Computed properties of Mo2SiP (P21/c)

This crystal was modelled from MoAs (Pnma) by replacing As by P, then making a 2 + 2 superlattice of P and Si (010) planes.

We optimised the atoms and lattice with plane-wave r2SCAN in our DFT code, keeping the symmetry. For comparison we relaxed it with the hybrid HSE06 (our DFT code), PBEsol (our DFT code) and the machine-learned potential PET-OMAD-S.

Computing times, on virtual CPUs of a shared AMD EPYC server
Method | k-points | One run
r2SCAN (our DFT code) | 6×5×5 | 86 s on 1 CPU
r2SCAN (VASP) | 6×5×5 | not given
PBEsol (our DFT code) | 6×5×5 | 61 s on 1 CPU
rMS-RPBEl (VASP) | 6×5×5 | not given
r2SCAN (our DFT code, second run) | 6×5×5 | 2.3 min on 1 CPU
HSE06 (our DFT code) | 6×5×5 | 57 s on 8 CPUs
PET-OMAD-S | n/a | under 1 s on 1 CPU
PBEsol+DMFT (w2dynamics) | 6×6×6 | not given
One run is the wall time to compute the 16-atom cell from scratch, at fixed geometry with those k-points, plus any analysis of its bands, orbitals and charges, which differs between methods. DMFT's k-points and times are for primitive cells, which can have fewer atoms, and one run covers its bands and all the iterations of its loop.

The formation energy's elemental references include orthorhombic P. HSE06 tends to make a metal's bands too wide and its moments too large, so a GGA is often nearer to measurement. The density of states is a broadened average over interpolated bands, and can be 20% or more from the value at the Fermi level itself. A review of the runs doubts the density of states, as the average over energy may be far from the value at the Fermi level itself, and can even change the other way.

The crystal is monoclinic (P21/c). Its primitive cell in fractional coordinates:
a, b, c = 5.672, 6.437, 6.445 Å; α, β, γ = 90°, 90.11°, 90°
Si 0.333 0.9395 0.872
Si 0.667 0.0605 0.628
Si 0.167 0.4395 0.628
Si 0.833 0.5605 0.872
P 0.3265 0.9409 0.38
P 0.6735 0.0591 0.12
P 0.1735 0.4409 0.12
P 0.8265 0.5591 0.38
Mo 0.4923 0.3165 0.8817
Mo 0.4911 0.3141 0.3681
Mo 0.5077 0.6835 0.6183
Mo 0.5089 0.6859 0.1319
Mo 0.0077 0.8165 0.6183
Mo 0.0089 0.8141 0.1319
Mo 0.9923 0.1835 0.8817
Mo 0.9911 0.1859 0.3681

Method | Formation energy (eV/atom) | Volume per atom (Å³) | Bulk modulus (GPa) | Density of states within 0.4 eV of E_F (states/eV per atom)
r2SCAN | −0.423 | 14.71 | n/a | 0.50
HSE06 | −0.445 | 14.44 | n/a | 0.40
PBEsol | −0.500 | 14.43 | n/a | 0.52
PET-OMAD-S | −0.499 | 14.41 | 202 | n/a

It has no band gap in r2SCAN, and the states at the Fermi level are mainly Mo d. It has none in HSE06 either. Dynamical mean-field theory (PBEsol+DMFT in w2dynamics; U = 3.2 eV and J = 0.53 eV on Mo d; a static U of 2 eV on P p) describes the paramagnet at 600 K. Such results depend on U and J, and some true Mott insulators stay metals. The paramagnet is a Fermi liquid. It has a mass enhancement of 1.1 and no large unscreened d moment.

At 0 K, PBEsol finds no imaginary vibration at the zone centre.